Relaxed structures: Ag2CuAl4

Biaxial strain was applied to Ag2CuAl4 in the (0001) plane. Positive strain is tensile. The atoms and the rest of the lattice relaxed, so that the only stress is the imposed one.

Ag2CuAl4 (R3m), relaxed in PBEsol (our DFT code):
{"group": "R3m", "cell": {"a": 2.894, "c": 44.716}, "sites": [["Ag", "3a", 0, 0, 0.4261], ["Ag", "3a", 0, 0, 0.8582], ["Al", "3a", 0, 0, 0.1422], ["Al", "3a", 0, 0, 0.2903], ["Al", "3a", 0, 0, 0.5737], ["Al", "3a", 0, 0, 0.7097], ["Cu", "3a", 0, 0, 0.9998]]}

Ag2CuAl4 (R3m), relaxed in HSE06 (our DFT code):
{"group": "R3m", "cell": {"a": 2.917, "c": 45.32}, "sites": [["Ag", "3a", 0, 0, 0.4262], ["Ag", "3a", 0, 0, 0.8587], ["Al", "3a", 0, 0, 0.1425], ["Al", "3a", 0, 0, 0.2897], ["Al", "3a", 0, 0, 0.5742], ["Al", "3a", 0, 0, 0.7095], ["Cu", "3a", 0, 0, 0.9994]]}

Ag2CuAl4 (R3m), relaxed in LDA (CP2K):
{"group": "R3m", "cell": {"a": 2.873, "c": 44.188}, "sites": [["Ag", "3a", 0, 0, 0.1417], ["Ag", "3a", 0, 0, 0.5739], ["Al", "3a", 0, 0, 0.2905], ["Al", "3a", 0, 0, 0.4262], ["Al", "3a", 0, 0, 0.7097], ["Al", "3a", 0, 0, 0.8578], ["Cu", "3a", 0, 0, 0.0003]]}

Ag2CuAl4 (R3m), -1% biaxial strain in the (0001) plane, relaxed in r2SCAN (our DFT code):
{"group": "R3m", "cell": {"a": 2.861, "c": 45.437}, "sites": [["Ag", "3a", 0, 0, 0.1416], ["Ag", "3a", 0, 0, 0.574], ["Al", "3a", 0, 0, 0.2906], ["Al", "3a", 0, 0, 0.4258], ["Al", "3a", 0, 0, 0.7099], ["Al", "3a", 0, 0, 0.8578], ["Cu", "3a", 0, 0, 0.0004]]}

Ag2CuAl4 (R3m), -1% biaxial strain in the (0001) plane, relaxed in PBEsol (our DFT code):
{"group": "R3m", "cell": {"a": 2.865, "c": 45.011}, "sites": [["Ag", "3a", 0, 0, 0.4261], ["Ag", "3a", 0, 0, 0.8582], ["Al", "3a", 0, 0, 0.1421], ["Al", "3a", 0, 0, 0.2903], ["Al", "3a", 0, 0, 0.5738], ["Al", "3a", 0, 0, 0.7097], ["Cu", "3a", 0, 0, 0.9998]]}

Ag2CuAl4 (R3m), -1% biaxial strain in the (0001) plane, relaxed in HSE06 (our DFT code):
{"group": "R3m", "cell": {"a": 2.888, "c": 45.542}, "sites": [["Ag", "3a", 0, 0, 0.4261], ["Ag", "3a", 0, 0, 0.8587], ["Al", "3a", 0, 0, 0.1425], ["Al", "3a", 0, 0, 0.2897], ["Al", "3a", 0, 0, 0.5742], ["Al", "3a", 0, 0, 0.7095], ["Cu", "3a", 0, 0, 0.9994]]}

Ag2CuAl4 (R3m), -2% biaxial strain in the (0001) plane, relaxed in r2SCAN (our DFT code):
{"group": "R3m", "cell": {"a": 2.832, "c": 45.823}, "sites": [["Ag", "3a", 0, 0, 0.4259], ["Ag", "3a", 0, 0, 0.8584], ["Al", "3a", 0, 0, 0.1422], ["Al", "3a", 0, 0, 0.2901], ["Al", "3a", 0, 0, 0.5743], ["Al", "3a", 0, 0, 0.7095], ["Cu", "3a", 0, 0, 0.9997]]}

Ag2CuAl4 (R3m), -2% biaxial strain in the (0001) plane, relaxed in PBEsol (our DFT code):
{"group": "R3m", "cell": {"a": 2.836, "c": 45.407}, "sites": [["Ag", "3a", 0, 0, 0.426], ["Ag", "3a", 0, 0, 0.8582], ["Al", "3a", 0, 0, 0.1421], ["Al", "3a", 0, 0, 0.2903], ["Al", "3a", 0, 0, 0.5739], ["Al", "3a", 0, 0, 0.7097], ["Cu", "3a", 0, 0, 0.9999]]}

Ag2CuAl4 (R3m), -2% biaxial strain in the (0001) plane, relaxed in HSE06 (our DFT code):
{"group": "R3m", "cell": {"a": 2.859, "c": 45.85}, "sites": [["Ag", "3a", 0, 0, 0.4261], ["Ag", "3a", 0, 0, 0.8586], ["Al", "3a", 0, 0, 0.1424], ["Al", "3a", 0, 0, 0.2897], ["Al", "3a", 0, 0, 0.5743], ["Al", "3a", 0, 0, 0.7095], ["Cu", "3a", 0, 0, 0.9994]]}

Ag2CuAl4 (R3m), -3% biaxial strain in the (0001) plane, relaxed in r2SCAN (our DFT code):
{"group": "R3m", "cell": {"a": 2.804, "c": 46.291}, "sites": [["Ag", "3a", 0, 0, 0.4258], ["Ag", "3a", 0, 0, 0.8583], ["Al", "3a", 0, 0, 0.1421], ["Al", "3a", 0, 0, 0.2901], ["Al", "3a", 0, 0, 0.5744], ["Al", "3a", 0, 0, 0.7095], ["Cu", "3a", 0, 0, 0.9998]]}

Ag2CuAl4 (R3m), -3% biaxial strain in the (0001) plane, relaxed in PBEsol (our DFT code):
{"group": "R3m", "cell": {"a": 2.807, "c": 45.875}, "sites": [["Ag", "3a", 0, 0, 0.1419], ["Ag", "3a", 0, 0, 0.5741], ["Al", "3a", 0, 0, 0.2903], ["Al", "3a", 0, 0, 0.426], ["Al", "3a", 0, 0, 0.7097], ["Al", "3a", 0, 0, 0.8579], ["Cu", "3a", 0, 0, 0.0001]]}

Ag2CuAl4 (R3m), -3% biaxial strain in the (0001) plane, relaxed in HSE06 (our DFT code):
{"group": "R3m", "cell": {"a": 2.83, "c": 46.368}, "sites": [["Ag", "3a", 0, 0, 0.1416], ["Ag", "3a", 0, 0, 0.574], ["Al", "3a", 0, 0, 0.2904], ["Al", "3a", 0, 0, 0.4258], ["Al", "3a", 0, 0, 0.7101], ["Al", "3a", 0, 0, 0.8578], ["Cu", "3a", 0, 0, 0.0004]]}

Ag2CuAl4 (R3m), -3% biaxial strain in the (0001) plane, relaxed in LDA (CP2K):
{"group": "R3m", "cell": {"a": 2.786, "c": 45.356}, "sites": [["Ag", "3a", 0, 0, 0.1418], ["Ag", "3a", 0, 0, 0.5741], ["Al", "3a", 0, 0, 0.2904], ["Al", "3a", 0, 0, 0.4259], ["Al", "3a", 0, 0, 0.7097], ["Al", "3a", 0, 0, 0.8579], ["Cu", "3a", 0, 0, 0.0001]]}

Ag2CuAl4 (R3m), -3% biaxial strain in the (0001) plane, other dimensions held, relaxed in r2SCAN (our DFT code):
{"group": "R3m", "cell": {"a": 2.804, "c": 45.142}, "sites": [["Ag", "3a", 0, 0, 0.426], ["Ag", "3a", 0, 0, 0.8584], ["Al", "3a", 0, 0, 0.1422], ["Al", "3a", 0, 0, 0.29], ["Al", "3a", 0, 0, 0.5742], ["Al", "3a", 0, 0, 0.7096], ["Cu", "3a", 0, 0, 0.9997]]}

Ag2CuAl4 (R3m), -3% biaxial strain in the (0001) plane, other dimensions held, relaxed in PBEsol (our DFT code):
{"group": "R3m", "cell": {"a": 2.807, "c": 44.716}, "sites": [["Ag", "3a", 0, 0, 0.1418], ["Ag", "3a", 0, 0, 0.5739], ["Al", "3a", 0, 0, 0.2902], ["Al", "3a", 0, 0, 0.4261], ["Al", "3a", 0, 0, 0.7099], ["Al", "3a", 0, 0, 0.8579], ["Cu", "3a", 0, 0, 0.0002]]}

Ag2CuAl4 (R3m), -3% biaxial strain in the (0001) plane, other dimensions held, relaxed in HSE06 (our DFT code):
{"group": "R3m", "cell": {"a": 2.83, "c": 45.315}, "sites": [["Ag", "3a", 0, 0, 0.1415], ["Ag", "3a", 0, 0, 0.5739], ["Al", "3a", 0, 0, 0.2904], ["Al", "3a", 0, 0, 0.4258], ["Al", "3a", 0, 0, 0.7103], ["Al", "3a", 0, 0, 0.8576], ["Cu", "3a", 0, 0, 0.0005]]}
